Relaxed structures: InY2AlN4

Films of InY2AlN4 with (11-20) faces were cut to different thicknesses. Each has the bulk's composition, and bare surfaces. The in-plane lattice was held at the bulk's, and all atoms relaxed.

The (11-20) surface of InY2AlN4 (P3m1), 3.6 Å film, relaxed in PBEsol (VASP):
16
Lattice="10.9807 0 0 0 6.23 0 0 0 14.7985" pbc="T T F"
Y 2.914 5.267 6.346
N 0.728 5.232 6.378
Y 8.187 5.281 6.416
N 8.875 1.048 6.691
N 3.563 1.021 6.756
N 6.046 5.426 6.843
In 10.913 0.788 7.039
Al 5.333 0.857 7.107
Al 5.333 3.972 7.691
In 10.913 3.904 7.76
N 6.046 2.311 7.956
N 3.563 4.136 8.043
N 8.875 4.163 8.107
N 0.728 2.117 8.42
Y 8.187 2.166 8.383
Y 2.914 2.152 8.452

The (11-20) surface of InY2AlN4 (P3m1), 5.4 Å film, relaxed in PBEsol (VASP):
24
Lattice="10.9807 0 0 0 6.23 0 0 0 16.5969" pbc="T T F"
N 8.792 0.993 6.445
Y 3.057 5.225 6.391
Y 8.114 5.192 6.419
N 3.628 1.068 6.505
N 0.857 5.208 6.533
In 10.859 0.792 6.69
N 5.966 5.343 6.794
Al 5.363 0.86 6.956
N 0.524 2.104 8.298
Y 2.849 2.103 8.298
N 5.926 2.136 8.298
Y 8.247 2.086 8.298
In 0.065 4.212 8.298
N 3.56 4.225 8.298
Al 5.444 4.262 8.298
N 8.807 4.269 8.298
Al 5.363 0.86 9.641
N 5.966 5.343 9.803
In 10.859 0.792 9.907
N 3.628 1.068 10.092
N 0.857 5.208 10.064
N 8.792 0.993 10.152
Y 3.057 5.225 10.206
Y 8.114 5.192 10.178

The (11-20) surface of InY2AlN4 (P3m1), 7.2 Å film, relaxed in PBEsol (VASP):
32
Lattice="10.9807 0 0 0 6.23 0 0 0 18.3954" pbc="T T F"
Y 3.087 5.214 6.353
Y 8.091 5.182 6.356
N 3.665 1.031 6.547
N 8.787 0.966 6.487
N 0.907 5.241 6.552
In 10.845 0.783 6.789
N 6.013 5.351 6.939
Al 5.359 0.834 7.141
In 0.027 4.167 8.177
N 3.558 4.21 8.243
N 8.824 4.219 8.156
N 0.558 2.086 8.323
Y 2.862 2.108 8.277
Y 8.222 2.089 8.304
Al 5.43 4.221 8.336
N 5.902 2.138 8.392
N 5.902 5.253 10.003
Al 5.43 1.106 10.06
N 0.558 5.201 10.072
Y 2.862 5.223 10.118
Y 8.222 5.204 10.091
In 0.027 1.052 10.219
N 3.558 1.095 10.153
N 8.824 1.104 10.24
Al 5.359 3.949 11.254
N 6.013 2.236 11.457
In 10.845 3.898 11.606
N 0.907 2.126 11.844
N 3.665 4.147 11.849
N 8.787 4.081 11.908
Y 3.087 2.099 12.043
Y 8.091 2.067 12.04

The (11-20) surface of InY2AlN4 (P3m1), 9.0 Å film, relaxed in PBEsol (VASP):
40
Lattice="10.9807 0 0 0 6.23 0 0 0 20.1939" pbc="T T F"
Y 3.101 5.2 6.342
N 8.793 0.959 6.4
Y 8.097 5.164 6.378
N 3.724 1.008 6.531
N 0.932 5.241 6.582
In 10.841 0.769 6.73
N 6.066 5.34 7.063
Al 5.378 0.805 7.222
Y 2.833 2.097 8.206
Y 8.234 2.087 8.222
N 3.555 4.179 8.217
N 8.838 4.227 8.195
N 0.538 2.093 8.274
In 0.039 4.196 8.25
Al 5.418 4.193 8.439
N 5.918 2.139 8.469
In 10.971 1.026 10.097
N 3.521 1.138 10.097
N 8.8 1.068 10.097
Al 5.388 1.188 10.097
N 0.65 5.19 10.097
Y 2.963 5.226 10.097
N 5.794 5.17 10.097
Y 8.132 5.207 10.097
N 5.918 2.139 11.725
Al 5.418 4.193 11.755
N 0.538 2.093 11.92
In 0.039 4.196 11.943
Y 2.833 2.097 11.988
Y 8.234 2.087 11.971
N 3.555 4.179 11.977
N 8.838 4.227 11.999
Al 5.378 0.805 12.972
N 6.066 5.34 13.131
In 10.841 0.769 13.464
N 0.932 5.241 13.611
N 3.724 1.008 13.662
N 8.793 0.959 13.794
Y 8.097 5.164 13.816
Y 3.101 5.2 13.852
